Relaxed structures: ZrPt3S3Se5

In ZrPt3S3Se5, one S atom in 6 (next to 2 Pt and 1 Zr) was replaced by P or Cl. All runs used one cell of 24 atoms, in which the atoms and the lattice relaxed.

ZrPt3S3Se5 (Pm), relaxed in rVV10 (our DFT code):
{"group": "Pm", "cell": {"a": 6.356, "b": 3.738, "c": 11.27, "beta": 91.35}, "sites": [["Pt", "1a", 0.0284, 0, 0.5047], ["Pt", "1a", 0.9855, 0, 0.9984], ["Pt", "1b", 0.4938, 0.5, 0.003], ["S", "1a", 0.6639, 0, 0.1108], ["S", "1a", 0.6976, 0, 0.6183], ["S", "1b", 0.1603, 0.5, 0.6388], ["Se", "1a", 0.3223, 0, 0.8832], ["Se", "1a", 0.3407, 0, 0.3551], ["Se", "1b", 0.1545, 0.5, 0.1216], ["Se", "1b", 0.8178, 0.5, 0.8747], ["Se", "1b", 0.8611, 0.5, 0.3793], ["Zr", "1b", 0.4741, 0.5, 0.512]]}

ZrPt3S3Se5 (Pm), relaxed in HSE06+D3(BJ) (our DFT code):
{"group": "Pm", "cell": {"a": 6.168, "b": 3.631, "c": 10.826, "beta": 91.27}, "sites": [["Pt", "1a", 0.0277, 0, 0.5059], ["Pt", "1a", 0.9861, 0, 0.9977], ["Pt", "1b", 0.4943, 0.5, 0.0033], ["S", "1a", 0.6641, 0, 0.1126], ["S", "1a", 0.7002, 0, 0.6212], ["S", "1b", 0.1568, 0.5, 0.6413], ["Se", "1a", 0.3247, 0, 0.8817], ["Se", "1a", 0.3376, 0, 0.3516], ["Se", "1b", 0.1541, 0.5, 0.1216], ["Se", "1b", 0.8176, 0.5, 0.8738], ["Se", "1b", 0.8626, 0.5, 0.379], ["Zr", "1b", 0.474, 0.5, 0.5103]]}

ZrPt3S3Se5 (Pm), relaxed in rev-vdW-DF2 (CP2K):
{"group": "Pm", "cell": {"a": 6.271, "b": 3.699, "c": 11.366, "beta": 91.38}, "sites": [["Pt", "1a", 0.0338, 0, 0.507], ["Pt", "1a", 0.983, 0, 0.9976], ["Pt", "1b", 0.4917, 0.5, 0.0021], ["S", "1a", 0.6611, 0, 0.1083], ["S", "1a", 0.7012, 0, 0.6177], ["S", "1b", 0.1605, 0.5, 0.6394], ["Se", "1a", 0.3205, 0, 0.883], ["Se", "1a", 0.3421, 0, 0.3559], ["Se", "1b", 0.1522, 0.5, 0.1198], ["Se", "1b", 0.8157, 0.5, 0.875], ["Se", "1b", 0.8646, 0.5, 0.383], ["Zr", "1b", 0.4736, 0.5, 0.5112]]}

P substituting for S (next to 2 Pt and 1 Zr) in ZrPt3S3Se5 (Pm), 1 in 6, relaxed in r2SCAN+D3(BJ) (our DFT code):
24
Lattice="-6.2522 -3.6855 -0.0245 6.2522 -3.6855 0.0245 0.0367 3.6855 10.8939" pbc="T T T"
Pt -3.086 -5.528 0.046
Pt -3.089 -1.843 0.031
Pt -6.176 -3.684 0.067
Pt 0.076 -3.687 0.092
Se -2.055 -3.678 1.347
Se 1.099 -5.528 1.424
Se 4.197 -3.693 1.371
Se 1.047 -1.843 1.467
P -0.937 -1.843 3.806
S 5.308 -1.843 3.861
S 1.947 -3.682 4.076
S 1.947 -0.003 4.076
Pt -0.168 -3.67 5.255
Zr -2.967 -1.843 5.338
Zr 3.323 -1.843 5.3
Pt -0.168 -0.015 5.255
Se 0.817 -1.843 6.622
Se -5.379 -1.843 6.706
Se -2.094 -3.7 6.991
Se -2.094 0.014 6.991
Se -0.885 -1.843 9.622
Se -0.897 1.843 9.625
S -4.078 -0.007 9.748
S 2.174 0.007 9.772

P substituting for S (next to 2 Pt and 1 Zr) in ZrPt3S3Se5 (Pm), 1 in 6, relaxed in rVV10 (our DFT code):
24
Lattice="-6.3855 -3.7553 -0.0299 6.3855 -3.7553 0.0299 0.0468 3.7553 10.8833" pbc="T T T"
Pt -3.148 -5.633 -0.003
Pt -6.297 -3.754 0.024
Pt -3.152 -1.878 -0.014
Pt 0.088 -3.757 0.054
Se -2.093 -3.75 1.331
Se 1.128 -5.633 1.429
Se 4.292 -3.761 1.361
Se 1.078 -1.878 1.47
P -0.959 -1.878 3.81
S 5.411 -1.878 3.87
S 2.002 -3.753 4.102
S 2.002 -0.002 4.102
Pt -0.182 -3.738 5.298
Zr -3.013 -1.878 5.339
Zr 3.399 -1.878 5.309
Pt -0.182 -0.017 5.298
Se 0.847 -1.878 6.685
Se -5.479 -1.878 6.761
Se -2.176 -3.769 7.04
Se -2.176 0.014 7.04
Se -0.879 -1.878 9.542
Se -0.894 1.878 9.549
S -4.152 -0.007 9.674
S 2.233 0.007 9.704

P substituting for S (next to 2 Pt and 1 Zr) in ZrPt3S3Se5 (Pm), 1 in 6, relaxed in rev-vdW-DF2 (CP2K):
24
Lattice="-6.2988 -3.7171 -0.0223 6.2988 -3.7171 0.0223 0.0331 3.7171 10.8951" pbc="T T T"
Pt -3.095 -5.576 0.016
Pt -3.098 -1.859 0.003
Pt -6.199 -3.716 0.052
Pt 0.1 -3.718 0.074
Se 1.127 -5.576 1.444
Se -2.057 -3.71 1.354
Se 4.241 -3.724 1.376
Se 1.078 -1.859 1.484
P -0.963 -1.859 3.78
S 5.328 -1.859 3.842
S 1.949 -3.715 4.095
S 1.949 -0.002 4.095
Pt -0.215 -3.706 5.274
Zr -2.971 -1.859 5.343
Zr 3.354 -1.859 5.315
Pt -0.215 -0.011 5.274
Se -5.432 -1.859 6.727
Se 0.813 -1.859 6.656
Se -2.157 -3.73 7.046
Se -2.157 0.013 7.046
Se -0.868 -1.859 9.576
Se -0.881 1.859 9.582
S -4.097 -0.007 9.713
S 2.202 0.007 9.736

Cl substituting for S (next to 2 Pt and 1 Zr) in ZrPt3S3Se5 (Pm), 1 in 6, relaxed in r2SCAN+D3(BJ) (our DFT code):
24
Lattice="-6.2268 -3.6776 0.0336 6.2268 -3.6776 -0.0336 -0.0571 3.6776 11.4803" pbc="T T T"
Se -2.096 -3.69 1.246
Se 4.131 -3.666 1.213
Se 1.047 -5.516 1.322
Se 1.049 -1.839 1.324
Cl -1.208 -1.839 3.935
S 5.342 -1.839 4.289
S 1.895 -3.677 4.463
S 1.895 -0.001 4.463
Zr -2.97 -1.839 5.633
Zr 3.298 -1.839 5.668
Pt -0.079 -3.781 5.833
Pt -0.079 0.103 5.833
Se 0.864 -1.839 7.12
Se -5.193 -1.839 7.3
Se -2.073 -3.669 7.388
Se -2.073 -0.009 7.388
Se -1.056 -1.839 10.099
Se -1.061 1.839 10.103
S -4.222 -0.002 10.228
S 2.005 0.002 10.195
Pt -3.192 -1.839 11.41
Pt 3.036 -1.839 11.382
Pt -0.029 -0.001 11.444
Pt -6.256 0.001 11.478

Cl substituting for S (next to 2 Pt and 1 Zr) in ZrPt3S3Se5 (Pm), 1 in 6, relaxed in rVV10 (our DFT code):
24
Lattice="-6.3655 -3.7524 0.0202 6.3655 -3.7524 -0.0202 -0.0346 3.7524 11.323" pbc="T T T"
Se -2.165 -3.772 1.245
Se 4.2 -3.732 1.225
Se 1.057 -5.629 1.346
Se 1.062 -1.876 1.351
Cl -1.306 -1.876 3.766
S 5.5 -1.876 4.235
S 1.975 -3.738 4.397
S 1.975 -0.015 4.397
Zr -3.019 -1.876 5.526
Zr 3.414 -1.876 5.58
Pt -0.038 -3.848 5.798
Pt -0.038 0.096 5.798
Se 0.933 -1.876 7.095
Se -2.105 -3.74 7.321
Se -5.233 -1.876 7.289
Se -2.105 -0.012 7.321
Se -1.063 -1.876 9.904
Se -1.075 1.876 9.911
S -4.315 -0.005 10.024
S 2.05 0.005 10.004
Pt -3.257 -1.876 11.221
Pt 3.109 -1.876 11.21
Pt -0.02 -3.752 11.278
Pt -0.02 0 11.278

Cl substituting for S (next to 2 Pt and 1 Zr) in ZrPt3S3Se5 (Pm), 1 in 6, relaxed in HSE06+D3(BJ) (our DFT code):
24
Lattice="-6.1724 -3.6398 0.0322 6.1724 -3.6398 -0.0322 -0.0571 3.6398 10.905" pbc="T T T"
Se -2.087 -3.657 1.219
Se 4.086 -3.623 1.187
Se 1.053 -5.46 1.307
Se 1.056 -1.82 1.31
Cl -1.182 -1.82 3.678
S 5.284 -1.82 4.008
S 1.869 -3.647 4.197
S 1.869 0.007 4.197
Zr -2.929 -1.82 5.357
Zr 3.264 -1.82 5.389
Pt -0.087 -3.75 5.551
Pt -0.087 0.11 5.551
Se 0.858 -1.82 6.821
Se -5.14 -1.82 7.007
Se -2.066 -3.635 7.102
Se -2.066 -0.005 7.102
Se -1.034 -1.82 9.542
Se -1.043 1.82 9.546
S -4.193 -0.004 9.644
S 1.979 0.004 9.612
Pt -3.164 -1.82 10.811
Pt 3.009 -1.82 10.788
Pt -6.196 0.001 10.904
Pt -0.024 -0.001 10.872

Cl substituting for S (next to 2 Pt and 1 Zr) in ZrPt3S3Se5 (Pm), 1 in 6, relaxed in rev-vdW-DF2 (CP2K):
24
Lattice="-6.2646 -3.7112 0.0349 6.2646 -3.7112 -0.0349 -0.0601 3.7112 11.4502" pbc="T T T"
Se 4.163 -3.697 1.237
Se -2.101 -3.726 1.272
Se 1.072 -5.567 1.36
Se 1.075 -1.856 1.36
Cl -1.233 -1.856 3.87
S 5.349 -1.856 4.222
S 1.899 -3.717 4.456
S 1.899 0.006 4.456
Zr -2.953 -1.856 5.627
Zr 3.331 -1.856 5.653
Pt -0.13 -3.813 5.798
Pt -0.13 0.101 5.798
Se 0.85 -1.856 7.102
Se -5.222 -1.856 7.286
Se -2.125 -3.708 7.417
Se -2.125 -0.003 7.417
Se -1.041 -1.856 10.044
Se -1.046 1.856 10.048
S 2.025 0.002 10.145
S -4.239 -0.002 10.18
Pt 3.065 -1.856 11.344
Pt -3.202 -1.856 11.371
Pt -0.012 -0.001 11.42
Pt -6.277 0.001 11.455
